Relaxed structures: NbBr4

The amount of Te in NbBr4 was varied, by putting it in place of one Br atom (site 3 of 3) in cells of 30 and 10 atoms. In each cell the atoms and the lattice relaxed.

NbBr4 (C2/m), relaxed in rev-vdW-DF2 (VASP):
{"group": "C2/m", "cell": {"a": 12.328, "b": 7.159, "c": 8.681, "beta": 131.76}, "sites": [["Br", "4i", 0.1925, 0.5, 0.1565], ["Br", "4i", 0.2213, 0, 0.1786], ["Br", "8j", 0.035, 0.2448, 0.3149], ["Nb", "4g", 0, 0.2166, 0]]}

Te substituting for Br (site 3 of 3) in NbBr4 (C2/m), 4.17% Te, spin-polarized, relaxed in r2SCAN+D3(BJ) (VASP):
30
Lattice="0.0021 8.6886 -0.0267 -0.0163 0.4428 9.3096 10.8895 -4.1203 4.6486" pbc="T T T"
Br 3.657 -0.19 1.739
Br 0.06 8.452 2.009
Br 3.6 4.76 2.799
Br 1.755 2.135 4.269
Br 5.452 2.088 4.379
Br 9.139 2.123 4.352
Nb 5.453 4.56 4.585
Nb 9.412 4.559 4.631
Nb 1.462 4.561 4.716
Br 1.779 7.026 4.813
Br 5.463 -1.674 4.956
Br 9.129 -1.704 4.97
Br 7.373 4.347 6.414
Br 3.539 4.367 6.406
Br 0.033 0.686 7.277
Br 7.231 0.665 7.308
Br 10.786 0.665 7.362
Br 3.617 0.625 7.543
Br 8.983 -1.995 8.936
Br 1.806 6.682 9.016
Br 5.477 6.691 8.999
Nb 1.588 0.438 9.31
Nb 5.657 0.445 9.277
Nb 8.993 0.448 9.308
Br 8.976 2.916 9.489
Br 1.8 2.881 9.587
Br 5.467 2.885 9.55
Br 7.245 0.231 11.268
Te 10.796 0.233 11.433
Br 7.374 5.203 12.124

Te substituting for Br (site 3 of 3) in NbBr4 (C2/m), 4.17% Te, spin-polarized, relaxed in rev-vdW-DF2 (VASP):
30
Lattice="0.0042 8.7041 -0.0044 -0.0214 0.4671 9.1974 10.8331 -4.1133 4.5755" pbc="T T T"
Br 3.64 -0.212 1.74
Br 0.053 8.44 2.04
Br 3.585 4.808 2.736
Br 1.757 2.149 4.208
Br 5.412 2.106 4.289
Br 9.077 2.141 4.252
Nb 5.414 4.581 4.532
Nb 9.355 4.581 4.58
Nb 1.459 4.578 4.67
Br 1.781 7.048 4.82
Br 5.42 -1.666 4.91
Br 9.063 -1.691 4.928
Br 7.308 4.343 6.371
Br 3.54 4.36 6.379
Br 7.205 0.713 7.185
Br 10.74 0.716 7.231
Br 0.016 0.761 7.156
Br 3.594 0.672 7.424
Br 8.944 -1.977 8.794
Br 1.789 6.715 8.882
Br 5.455 6.722 8.876
Nb 1.565 0.463 9.195
Nb 5.631 0.469 9.161
Nb 8.975 0.472 9.193
Br 8.937 2.947 9.412
Br 1.785 2.916 9.506
Br 5.444 2.917 9.461
Br 7.215 0.229 11.16
Te 10.746 0.234 11.342
Br 7.307 5.275 11.95

Te substituting for Br (site 3 of 3) in NbBr4 (C2/m), 12.5% Te, spin-polarized, relaxed in r2SCAN+D3(BJ) (VASP) (doubtful):
10
Lattice="-3.7024 4.0988 -4.6343 3.7024 4.0988 -4.6343 3.7024 -4.5753 -4.6407" pbc="T T T"
Br 3.702 3.433 -12.151
Br 1.865 5.74 -9.605
Nb 2.035 -0.484 -9.237
Nb 5.37 -0.484 -9.237
Br 1.877 1.993 -9.046
Te 3.702 -0.708 -7.167
Br 0 4.309 -6.572
Br 1.837 1.641 -4.971
Br 1.825 -2.106 -4.412
Br 0 0.203 -1.792

Te substituting for Br (site 3 of 3) in NbBr4 (C2/m), 12.5% Te, spin-polarized, relaxed in rev-vdW-DF2 (VASP):
10
Lattice="-3.6587 4.0734 -4.5356 3.6587 4.0734 -4.5356 3.6587 -4.6143 -4.6014" pbc="T T T"
Br 3.659 3.313 -11.881
Br 1.835 5.679 -9.442
Nb 1.993 -0.553 -9.11
Nb 5.324 -0.553 -9.11
Br 1.845 1.933 -8.857
Te 3.659 -0.791 -7.022
Br 0 4.312 -6.481
Br 1.824 1.606 -4.907
Br 1.814 -2.141 -4.321
Br 0 0.244 -1.833
